Relaxed structures: PdNiSi2

A uniaxial stress strained PdNiSi2 along [001]. Positive strain is tensile. Indices refer to the conventional cell of the ordered crystal (Pmm2). On the tetragonal axes of the simpler crystal in which Ni and Pd aren't told apart, [001] is of the type <001>. The atoms and the rest of the lattice relaxed, so that the only stress is the imposed one.

PdNiSi2 (Pmm2), -0.75% uniaxial strain along [001], relaxed in PBEsol (VASP):
{"group": "Pmm2", "cell": {"a": 3.172, "b": 3.305, "c": 14.501}, "sites": [["Ni", "1a", 0, 0, 0.1141], ["Ni", "1a", 0, 0, 0.7807], ["Ni", "1d", 0.5, 0.5, 0.2155], ["Pd", "1a", 0, 0, 0.4404], ["Pd", "1d", 0.5, 0.5, 0.5554], ["Pd", "1d", 0.5, 0.5, 0.8886], ["Si", "1a", 0, 0, 0.271], ["Si", "1a", 0, 0, 0.6223], ["Si", "1a", 0, 0, 0.9553], ["Si", "1d", 0.5, 0.5, 0.0588], ["Si", "1d", 0.5, 0.5, 0.374], ["Si", "1d", 0.5, 0.5, 0.724]]}

PdNiSi2 (Pmm2), -1.5% uniaxial strain along [001], relaxed in PBEsol (VASP):
{"group": "Pmm2", "cell": {"a": 3.186, "b": 3.308, "c": 14.392}, "sites": [["Ni", "1a", 0, 0, 0.1142], ["Ni", "1a", 0, 0, 0.7812], ["Ni", "1d", 0.5, 0.5, 0.2155], ["Pd", "1a", 0, 0, 0.4409], ["Pd", "1d", 0.5, 0.5, 0.555], ["Pd", "1d", 0.5, 0.5, 0.8884], ["Si", "1a", 0, 0, 0.2714], ["Si", "1a", 0, 0, 0.6221], ["Si", "1a", 0, 0, 0.9549], ["Si", "1d", 0.5, 0.5, 0.0586], ["Si", "1d", 0.5, 0.5, 0.3744], ["Si", "1d", 0.5, 0.5, 0.7236]]}

PdNiSi2 (Pmm2), -2.25% uniaxial strain along [001], relaxed in PBEsol (VASP):
{"group": "Pmm2", "cell": {"a": 3.201, "b": 3.311, "c": 14.282}, "sites": [["Ni", "1a", 0, 0, 0.1143], ["Ni", "1a", 0, 0, 0.7816], ["Ni", "1d", 0.5, 0.5, 0.2154], ["Pd", "1a", 0, 0, 0.4415], ["Pd", "1d", 0.5, 0.5, 0.5545], ["Pd", "1d", 0.5, 0.5, 0.8881], ["Si", "1a", 0, 0, 0.2717], ["Si", "1a", 0, 0, 0.622], ["Si", "1a", 0, 0, 0.9545], ["Si", "1d", 0.5, 0.5, 0.0584], ["Si", "1d", 0.5, 0.5, 0.3748], ["Si", "1d", 0.5, 0.5, 0.7232]]}

PdNiSi2 (Pmm2), -2.25% uniaxial strain along [001], other dimensions held, relaxed in PBEsol (VASP):
{"group": "Pmm2", "cell": {"a": 3.16, "b": 3.3, "c": 14.282}, "sites": [["Ni", "1a", 0, 0, 0.1144], ["Ni", "1a", 0, 0, 0.7816], ["Ni", "1d", 0.5, 0.5, 0.2152], ["Pd", "1a", 0, 0, 0.4414], ["Pd", "1d", 0.5, 0.5, 0.5546], ["Pd", "1d", 0.5, 0.5, 0.888], ["Si", "1a", 0, 0, 0.2716], ["Si", "1a", 0, 0, 0.6224], ["Si", "1a", 0, 0, 0.955], ["Si", "1d", 0.5, 0.5, 0.0584], ["Si", "1d", 0.5, 0.5, 0.3743], ["Si", "1d", 0.5, 0.5, 0.7232]]}
